Relaxed structures: Hf5ZrC3N3

One point defect at a time was put into Hf5ZrC3N3: C vacancy (next to 6 Hf); C-on-N antisite (next to 5 Hf and 1 Zr); Zr-on-Hf antisite (next to 4 C and 2 N). The perfect cell has 24 atoms. Its lattice was held, and the atoms relaxed.

Hf5ZrC3N3 (Amm2), relaxed in PBEsol:
{"group": "Amm2", "cell": {"a": 4.562, "b": 4.562, "c": 13.721}, "sites": [["C", "2a", 0, 0, 0.1693], ["C", "2b", 0.5, 0, 0.6669], ["C", "2b", 0.5, 0, 0.9985], ["Hf", "2a", 0, 0, 0.3314], ["Hf", "2a", 0, 0, 0.667], ["Hf", "2b", 0.5, 0, 0.166], ["Hf", "2b", 0.5, 0, 0.5015], ["Hf", "2b", 0.5, 0, 0.8333], ["N", "2a", 0, 0, 0.4983], ["N", "2a", 0, 0, 0.8321], ["N", "2b", 0.5, 0, 0.3348], ["Zr", "2a", 0, 0, 0.0011]]}

A neutral C vacancy (next to 6 Hf) in Hf5ZrC3N3 (Amm2), 24-atom cell, relaxed in r2SCAN:
23
Lattice="-4.5911 4.5906 0 4.5911 4.5906 0 0 -2.2953 -6.9073" pbc="T T T"
N -0.002 0 -6.86
C -2.296 2.286 -6.859
C 2.296 2.306 -6.886
N 0.002 4.591 -6.86
Hf 2.296 4.583 -6.872
Hf -2.296 2.303 -4.691
N 2.296 4.601 -4.654
Hf 0.005 0.001 -4.556
N -0.011 2.295 -4.588
Hf 2.296 2.29 -4.633
N -2.296 4.578 -4.618
Hf -0.005 4.591 -4.556
N 0.011 6.886 -4.588
C 0 0 -2.352
C 0 4.591 -2.352
Hf 0.072 2.295 -2.3
C 2.296 2.295 -2.314
Hf 2.296 4.532 -2.289
Hf -2.296 4.649 -2.276
Hf -0.072 6.885 -2.3
Zr -0.005 0 -0.042
Hf 2.296 2.302 -0.004
Zr 0.005 4.59 -0.042

A neutral C vacancy (next to 6 Hf) in Hf5ZrC3N3 (Amm2), 24-atom cell, relaxed in PBEsol:
23
Lattice="-4.5625 4.5623 0 4.5625 4.5623 0 0 -2.2812 -6.8607" pbc="T T T"
Hf 2.281 0.006 -6.858
N -0.005 0.001 -6.827
C -2.281 2.271 -6.822
C 2.281 2.293 -6.849
N 0.005 4.563 -6.827
Hf 2.281 4.555 -6.814
Hf -2.281 2.29 -4.653
N -0.012 2.281 -4.557
Hf 2.281 2.275 -4.598
N -2.281 4.549 -4.582
N 2.281 4.574 -4.615
N 0.012 6.843 -4.557
Hf 0.005 0 -4.535
Hf -0.005 4.563 -4.535
C 0 0 -2.327
Hf 0.068 2.281 -2.284
C 2.281 2.281 -2.297
Hf 2.281 4.506 -2.282
Hf -2.281 4.619 -2.268
C 0 4.562 -2.327
Hf -0.068 6.843 -2.284
Zr -0.005 0 -0.034
Zr 0.005 4.562 -0.034

A neutral C-on-N antisite (next to 5 Hf and 1 Zr) in Hf5ZrC3N3 (Amm2), 24-atom cell, relaxed in r2SCAN:
24
Lattice="-4.5911 4.5906 0 4.5911 4.5906 0 0 -2.2953 -6.9073" pbc="T T T"
N 0 0.011 -6.884
C -2.287 2.295 -6.895
C 2.287 2.295 -6.895
N 0 4.58 -6.876
Zr 0 6.884 -6.905
Hf 0 -0.025 -4.578
Hf -2.311 2.295 -4.609
N 0 2.295 -4.582
Hf 2.311 2.295 -4.609
N -2.295 4.591 -4.631
Hf 0 4.615 -4.574
N 2.295 4.591 -4.631
C 0 6.886 -4.592
C 0 0.008 -2.345
C -2.287 2.296 -2.29
Hf 0 2.293 -2.328
C 2.287 2.296 -2.29
Hf -2.298 4.591 -2.284
C 0 4.582 -2.335
Hf 2.298 4.591 -2.284
Hf 0 6.888 -2.319
Hf -2.297 2.295 -0.025
Hf 2.297 2.295 -0.025
Zr 0 4.593 -0.006

A neutral C-on-N antisite (next to 5 Hf and 1 Zr) in Hf5ZrC3N3 (Amm2), 24-atom cell, relaxed in PBEsol:
24
Lattice="-4.5625 4.5623 0 4.5625 4.5623 0 0 -2.2812 -6.8607" pbc="T T T"
C -2.274 2.281 -6.852
C 2.274 2.281 -6.852
Zr 0 6.841 -6.859
N 0 0.009 -6.842
N 0 4.554 -6.835
Hf 0 -0.02 -4.556
Hf -2.293 2.281 -4.575
N 0 2.281 -4.554
Hf 2.293 2.281 -4.575
N -2.281 4.562 -4.595
Hf 0 4.582 -4.552
N 2.281 4.562 -4.595
C 0 6.843 -4.563
C 0 0.007 -2.323
C -2.274 2.281 -2.277
Hf 0 2.279 -2.306
C 2.274 2.281 -2.277
Hf -2.283 4.562 -2.277
C 0 4.556 -2.314
Hf 2.283 4.562 -2.277
Hf 0 6.845 -2.297
Hf -2.282 2.281 -0.018
Hf 2.282 2.281 -0.018
Zr 0 4.564 -0.003

A neutral Zr-on-Hf antisite (next to 4 C and 2 N) in Hf5ZrC3N3 (Amm2), 24-atom cell, relaxed in r2SCAN:
24
Lattice="-4.5911 4.5906 0 4.5911 4.5906 0 0 -2.2953 -6.9073" pbc="T T T"
N 0 0.001 -6.874
C -2.294 2.295 -6.88
C 2.294 2.295 -6.88
N 0 4.589 -6.853
Hf 0 -0.003 -4.569
Hf -2.297 2.295 -4.605
N 0 2.294 -4.59
Hf 2.297 2.295 -4.605
N -2.297 4.591 -4.629
Hf 0 4.593 -4.57
N 2.297 4.591 -4.629
N 0 6.887 -4.609
C 0 0.016 -2.347
C -2.281 2.295 -2.308
Hf 0 2.295 -2.308
C 2.281 2.295 -2.308
Hf -2.295 4.591 -2.287
C 0 4.574 -2.344
Hf 2.295 4.591 -2.287
Zr 0 6.886 -2.304
Zr 0 -0.003 -0.024
Hf -2.295 2.295 -0.027
Hf 2.295 2.295 -0.027
Zr 0 4.593 -0.022

A neutral Zr-on-Hf antisite (next to 4 C and 2 N) in Hf5ZrC3N3 (Amm2), 24-atom cell, relaxed in PBEsol:
24
Lattice="-4.5625 4.5623 0 4.5625 4.5623 0 0 -2.2812 -6.8607" pbc="T T T"
N 0 0.001 -6.834
C -2.28 2.281 -6.841
C 2.28 2.281 -6.841
N 0 4.562 -6.817
Hf -2.283 2.281 -4.573
N 0 2.28 -4.56
Hf 2.283 2.281 -4.573
N -2.282 4.562 -4.594
N 2.282 4.562 -4.594
N 0 6.845 -4.576
Hf 0 -0.002 -4.548
Hf 0 4.564 -4.548
C 0 0.014 -2.325
C -2.268 2.281 -2.289
Hf 0 2.281 -2.292
C 2.268 2.281 -2.289
C 0 4.548 -2.321
Hf -2.281 4.562 -2.278
Hf 2.281 4.562 -2.278
Zr 0 6.844 -2.289
Zr 0 -0.002 -0.016
Hf -2.281 2.281 -0.02
Hf 2.281 2.281 -0.02
Zr 0 4.564 -0.014
